Relaxed structures: Ti6Ir7Al16

One point defect at a time was put into Ti6Ir7Al16: Al-on-Ti antisite; Ir vacancy (site 1 of 2). The perfect cell has 29 atoms. Its lattice was held, and the atoms relaxed.

A neutral Al-on-Ti antisite in Ti6Ir7Al16 (Fm-3m), 29-atom cell, relaxed in r2SCAN:
{"group": "I4mm", "cell": {"a": 8.542, "c": 12.08}, "sites": [["Al", "2a", 0, 0, 0.4789], ["Al", "8d", 0, 0.2351, 0.1168], ["Al", "8d", 0, 0.2492, 0.8704], ["Al", "8d", 0, 0.2725, 0.3419], ["Al", "8d", 0, 0.3121, 0.6449], ["Ir", "2a", 0, 0, 0.9863], ["Ir", "4b", 0, 0.5, 0.4891], ["Ir", "8c", 0.2465, 0.2465, 0.7415], ["Ti", "2a", 0, 0, 0.701], ["Ti", "8c", 0.218, 0.218, 0.4984]]}

A neutral Al-on-Ti antisite in Ti6Ir7Al16 (Fm-3m), 29-atom cell, relaxed in PBEsol:
{"group": "I4mm", "cell": {"a": 8.521, "c": 12.051}, "sites": [["Al", "2a", 0, 0, 0.4786], ["Al", "8d", 0, 0.2351, 0.1167], ["Al", "8d", 0, 0.2491, 0.8704], ["Al", "8d", 0, 0.2736, 0.3422], ["Al", "8d", 0, 0.3126, 0.645], ["Ir", "2a", 0, 0, 0.9862], ["Ir", "4b", 0, 0.5, 0.4888], ["Ir", "8c", 0.2463, 0.2463, 0.7415], ["Ti", "2a", 0, 0, 0.7007], ["Ti", "8c", 0.2179, 0.2179, 0.4984]]}

A neutral Ir vacancy (site 1 of 2) in Ti6Ir7Al16 (Fm-3m), 29-atom cell, relaxed in r2SCAN:
{"group": "Fm-3m", "cell": {"a": 12.08}, "sites": [["Al", "32f", 0.1196, 0.1196, 0.1196], ["Al", "32f", 0.1586, 0.1586, 0.3414], ["Ir", "24d", 0, 0.25, 0.25], ["Ti", "24e", 0, 0, 0.325]]}

A neutral Ir vacancy (site 1 of 2) in Ti6Ir7Al16 (Fm-3m), 29-atom cell, relaxed in PBEsol:
{"group": "Fm-3m", "cell": {"a": 12.051}, "sites": [["Al", "32f", 0.119, 0.119, 0.119], ["Al", "32f", 0.1583, 0.1583, 0.3417], ["Ir", "24d", 0, 0.25, 0.25], ["Ti", "24e", 0, 0, 0.3251]]}
